Crystal record: CaPd7 (Fm-3m)

The starting structure is a calculated one from the Alexandria database (agm002141993).

Method
The DFT code relaxed the cell in r2SCAN, with the DFT code's soft PAW datasets, plane waves to 500 eV, Gaussian smearing of 0.1 eV. A copy was also relaxed with the hybrid HSE06 and PBEsol.

Computing times, on virtual CPUs of a shared AMD EPYC server
Method | k-points | One run
r2SCAN | 9×9×9 | 34 s on 1 CPU
PBEsol | 9×9×9 | 25 s on 1 CPU
r2SCAN+D3(BJ)-ATM+SOC | 9×9×9 | 78 s on 1 CPU
HSE06 | 7×7×7 | 35 s on 8 CPUs
HSE12 | 7×7×7 | 31 s on 8 CPUs
One run is the wall time to compute the 8-atom cell from scratch, at fixed geometry with those k-points, plus any analysis of its bands, orbitals and charges, which differs between methods.

The resistivity is only the part that phonons cause in a perfect, ordered crystal, by the Boltzmann equation with harmonic phonons and no thermal expansion. In tests, half of 74 compounds measured 1.1 to 2 times r2SCAN's value, or 1.2 to 2.1 times PBEsol's, in part from their defects. A quarter measured more, carbides often several times as much, and a few about a third less than was computed. HSE06 tends to make a metal's bands too wide and its moments too large, so a GGA is often nearer to measurement.

Structure
{"space_group": "Fm-3m (No. 225)", "abc_angstrom": [7.963, 7.963, 7.963], "angles": [90, 90, 90], "sites": [["Ca", "4a", 0, 0, 0], ["Pd", "4b", 0, 0, 0.5], ["Pd", "24d", 0, 0.25, 0.25]]}

Properties
Formation energy (eV/atom): r2SCAN gives −0.290, HSE06 gives −0.346, PBEsol gives −0.259
Volume per atom (Å³): r2SCAN gives 15.78, HSE06 gives 15.86, PBEsol gives 15.35
Resistivity from phonons at 300 K (mean over directions), in μΩ cm: r2SCAN gives 16.3, PBEsol gives 14.8
Bulk modulus (GPa): HSE06 gives 136, PBEsol gives 160

It has no band gap in r2SCAN, and the states at the Fermi level are mainly Pd d. It has none in HSE06 or HSE12 either.

Stability
At 0 K, r2SCAN finds no imaginary vibration in a supercell of 64 atoms.